Relaxed structures: CoPdNi6

One point defect at a time was put into CoPdNi6: Co vacancy; Co-on-Ni antisite (site 2 of 3). The perfect cell has 32 atoms. Its lattice was held, and the atoms relaxed.

CoPdNi6 (Cmmm), spin-polarized, relaxed in PBEsol:
{"group": "Cmmm", "cell": {"a": 4.987, "b": 7.029, "c": 5.011}, "sites": [["Co", "2a", 0, 0, 0], ["Ni", "2b", 0, 0.5, 0], ["Ni", "2d", 0, 0, 0.5], ["Ni", "8m", 0.25, 0.25, 0.2407], ["Pd", "2c", 0, 0.5, 0.5]]}

A neutral Co vacancy in CoPdNi6 (Cmmm), 32-atom cell, spin-polarized, relaxed in PBEsol:
{"group": "Fmmm", "cell": {"a": 9.974, "b": 10.022, "c": 14.058}, "sites": [["Co", "4b", 0, 0, 0.5], ["Co", "8d", 0.25, 0, 0.25], ["Ni", "8f", 0.25, 0.25, 0.25], ["Ni", "8g", 0.2488, 0, 0], ["Ni", "8h", 0, 0.2497, 0], ["Ni", "8i", 0, 0, 0.2489], ["Ni", "32p", 0.1242, 0.1198, 0.1241], ["Ni", "32p", 0.1255, 0.1204, 0.3749], ["Pd", "8c", 0, 0.25, 0.25], ["Pd", "8e", 0.25, 0.25, 0]]}

A neutral Co-on-Ni antisite (site 2 of 3) in CoPdNi6 (Cmmm), 32-atom cell, spin-polarized, relaxed in PBEsol:
{"group": "Fmmm", "cell": {"a": 9.974, "b": 10.022, "c": 14.058}, "sites": [["Co", "4b", 0, 0, 0.5], ["Co", "8f", 0.25, 0.25, 0.25], ["Co", "8h", 0, 0.2491, 0.5], ["Ni", "4a", 0, 0, 0], ["Ni", "8c", 0, 0.25, 0.25], ["Ni", "8d", 0.25, 0, 0.25], ["Ni", "8e", 0.25, 0.25, 0], ["Ni", "32p", 0.1245, 0.1287, 0.3752], ["Ni", "32p", 0.1253, 0.1303, 0.1249], ["Pd", "8g", 0.2499, 0, 0.5], ["Pd", "8i", 0, 0, 0.2492]]}
